Computed properties of Hf5Ti3N8 (C2/m)

The starting structure is that of HfN (Fm-3m), with 3/8 of the Hf replaced by Ti in one ordered arrangement.

PBEsol: plane-wave DFT (VASP), gave the structure
MACE-MPA-0: machine-learned potential, relaxed for itself

Computing times, on virtual CPUs of a shared server
Method | k-points | One run
PBEsol (VASP) | 6×6×7 | 5.5 min on 8 CPUs
MS2 (VASP) | 6×6×7 | 6.1 min on 16 CPUs
MACE-MPA-0 | n/a | 2.3 s on 1 CPU
One run is the wall time to compute the 16-atom cell from scratch, at fixed geometry with those k-points, plus any analysis of its bands, orbitals and charges, which differs between methods.

The density of states is a broadened average over interpolated bands, and can be 20% or more from the value at the Fermi level itself. The k-mesh alone can make changes of about 3% in the density of states, so its trend here is hardly resolved.

The crystal is monoclinic (C2/m). Its primitive cell in extended XYZ format, in Å:
16
Lattice="-3.1188 -1.8124 5.0871 3.1188 -1.8124 5.0871 0 5.3674 -0.0001" pbc="T T T"
N 0 2.655 3.796
N 1.571 1.735 6.359
N 0 0.812 8.884
N -1.571 0.008 3.815
N -1.571 1.735 6.359
N 0 -0.913 6.379
N 1.571 0.008 3.815
N 0 0.93 1.29
Ti 1.559 1.778 2.544
Ti 0 2.684 0
Ti -1.559 1.778 2.544
Hf 0 -2.7 7.649
Hf -1.583 -1.812 5.087
Hf 0 4.443 2.525
Hf 1.583 -1.812 5.087
Hf 0 0.871 5.087

Property | PBEsol | MACE-MPA-0
Formation energy (eV/atom) | −1.951 | −1.787
Volume per atom (Å³) | 10.64 | 10.98
Bulk modulus (GPa) | n/a | 262
Density of states within 0.4 eV of E_F (states/eV per atom) | 0.36 | n/a

It has no band gap in PBEsol, and the states at the Fermi level are mainly Ti d and Hf d.

At 0 K, MACE-MPA-0 finds no imaginary vibration in a supercell of 32 atoms.